Relaxed structures: Lu3PBi2

Biaxial strain was applied to Lu3PBi2 in the (0001) plane. Positive strain is tensile. Indices refer to the conventional cell of the ordered crystal (P-3m1). The atoms and the rest of the lattice relaxed, so that the only stress is the imposed one.

Lu3PBi2 (P-3m1), -0.75% biaxial strain in the (0001) plane, relaxed in r2SCAN (VASP):
{"group": "P-3m1", "cell": {"a": 4.156, "c": 10.574}, "sites": [["Bi", "2d", "1/3", "2/3", 0.8226], ["Lu", "1a", 0, 0, 0], ["Lu", "2d", "1/3", "2/3", 0.359], ["P", "1b", 0, 0, 0.5]]}

Lu3PBi2 (P-3m1), -0.75% biaxial strain in the (0001) plane, relaxed in PBEsol (VASP):
{"group": "P-3m1", "cell": {"a": 4.081, "c": 10.572}, "sites": [["Bi", "2d", "1/3", "2/3", 0.8216], ["Lu", "1a", 0, 0, 0], ["Lu", "2d", "1/3", "2/3", 0.3627], ["P", "1b", 0, 0, 0.5]]}

Lu3PBi2 (P-3m1), -1.5% biaxial strain in the (0001) plane, relaxed in r2SCAN (VASP):
{"group": "P-3m1", "cell": {"a": 4.125, "c": 10.645}, "sites": [["Bi", "2d", "1/3", "2/3", 0.8224], ["Lu", "1a", 0, 0, 0], ["Lu", "2d", "1/3", "2/3", 0.3599], ["P", "1b", 0, 0, 0.5]]}

Lu3PBi2 (P-3m1), -1.5% biaxial strain in the (0001) plane, relaxed in PBEsol (VASP):
{"group": "P-3m1", "cell": {"a": 4.05, "c": 10.648}, "sites": [["Bi", "2d", "1/3", "2/3", 0.8215], ["Lu", "1a", 0, 0, 0], ["Lu", "2d", "1/3", "2/3", 0.3631], ["P", "1b", 0, 0, 0.5]]}

Lu3PBi2 (P-3m1), -2.25% biaxial strain in the (0001) plane, relaxed in r2SCAN (VASP):
{"group": "P-3m1", "cell": {"a": 4.093, "c": 10.714}, "sites": [["Bi", "2d", "1/3", "2/3", 0.8223], ["Lu", "1a", 0, 0, 0], ["Lu", "2d", "1/3", "2/3", 0.3603], ["P", "1b", 0, 0, 0.5]]}

Lu3PBi2 (P-3m1), -2.25% biaxial strain in the (0001) plane, relaxed in PBEsol (VASP):
{"group": "P-3m1", "cell": {"a": 4.019, "c": 10.729}, "sites": [["Bi", "2d", "1/3", "2/3", 0.8213], ["Lu", "1a", 0, 0, 0], ["Lu", "2d", "1/3", "2/3", 0.3635], ["P", "1b", 0, 0, 0.5]]}

Lu3PBi2 (P-3m1), -2.25% biaxial strain in the (0001) plane, other dimensions held, relaxed in r2SCAN (VASP):
{"group": "P-3m1", "cell": {"a": 4.093, "c": 10.514}, "sites": [["Bi", "2d", "1/3", "2/3", 0.8224], ["Lu", "1a", 0, 0, 0], ["Lu", "2d", "1/3", "2/3", 0.36], ["P", "1b", 0, 0, 0.5]]}

Lu3PBi2 (P-3m1), -2.25% biaxial strain in the (0001) plane, other dimensions held, relaxed in PBEsol (VASP):
{"group": "P-3m1", "cell": {"a": 4.019, "c": 10.489}, "sites": [["Bi", "2d", "1/3", "2/3", 0.8214], ["Lu", "1a", 0, 0, 0], ["Lu", "2d", "1/3", "2/3", 0.3629], ["P", "1b", 0, 0, 0.5]]}
